Relaxed structures: WMoTe4

Biaxial strain was applied to WMoTe4 in the (001) plane. Positive strain is tensile. Indices refer to the conventional cell of the ordered crystal (P21/m). The atoms and the rest of the lattice relaxed, so that the only stress is the imposed one.

WMoTe4 (P21/m), -1.6% biaxial strain in the (001) plane, relaxed in PBE+D3(BJ):
{"group": "P2_1/m", "cell": {"a": 6.2, "b": 3.426, "c": 13.785, "beta": 93.24}, "sites": [["Mo", "2e", 0.3203, 0.75, 0.507], ["Te", "2e", 0.0571, 0.25, 0.393], ["Te", "2e", 0.0947, 0.75, 0.1537], ["Te", "2e", 0.414, 0.75, 0.8929], ["Te", "2e", 0.4395, 0.25, 0.6514], ["W", "2e", 0.1795, 0.25, 0.0082]]}

WMoTe4 (P21/m), -0.8% biaxial strain in the (001) plane, relaxed in PBE+D3(BJ):
{"group": "P2_1/m", "cell": {"a": 6.25, "b": 3.454, "c": 13.568, "beta": 93.78}, "sites": [["Mo", "2e", 0.3203, 0.75, 0.5067], ["Te", "2e", 0.0553, 0.25, 0.3932], ["Te", "2e", 0.097, 0.75, 0.1555], ["Te", "2e", 0.4114, 0.75, 0.893], ["Te", "2e", 0.4413, 0.25, 0.6529], ["W", "2e", 0.1793, 0.25, 0.0085]]}

WMoTe4 (P21/m), +0.8% biaxial strain in the (001) plane, relaxed in PBE+D3(BJ):
{"group": "P2_1/m", "cell": {"a": 6.351, "b": 3.51, "c": 13.313, "beta": 93.96}, "sites": [["Mo", "2e", 0.3202, 0.75, 0.5066], ["Te", "2e", 0.0554, 0.25, 0.394], ["Te", "2e", 0.0981, 0.75, 0.1568], ["Te", "2e", 0.4106, 0.75, 0.8935], ["Te", "2e", 0.4415, 0.25, 0.6539], ["W", "2e", 0.1789, 0.25, 0.0085]]}

WMoTe4 (P21/m), +1.6% biaxial strain in the (001) plane, relaxed in PBE+D3(BJ):
{"group": "P2_1/m", "cell": {"a": 6.394, "b": 3.538, "c": 13.226, "beta": 94.29}, "sites": [["Mo", "2e", 0.32, 0.75, 0.5065], ["Te", "2e", 0.0546, 0.25, 0.3941], ["Te", "2e", 0.1001, 0.75, 0.1571], ["Te", "2e", 0.4091, 0.75, 0.8937], ["Te", "2e", 0.4424, 0.25, 0.6541], ["W", "2e", 0.1789, 0.25, 0.0085]]}

WMoTe4 (P21/m), +1.6% biaxial strain in the (001) plane, other dimensions held, relaxed in PBE+D3(BJ):
{"group": "P2_1/m", "cell": {"a": 6.401, "b": 3.538, "c": 13.42, "beta": 93.95}, "sites": [["Mo", "2e", 0.3202, 0.75, 0.5066], ["Te", "2e", 0.0561, 0.25, 0.3953], ["Te", "2e", 0.0986, 0.75, 0.155], ["Te", "2e", 0.4105, 0.75, 0.8949], ["Te", "2e", 0.4413, 0.25, 0.6522], ["W", "2e", 0.1786, 0.25, 0.0083]]}
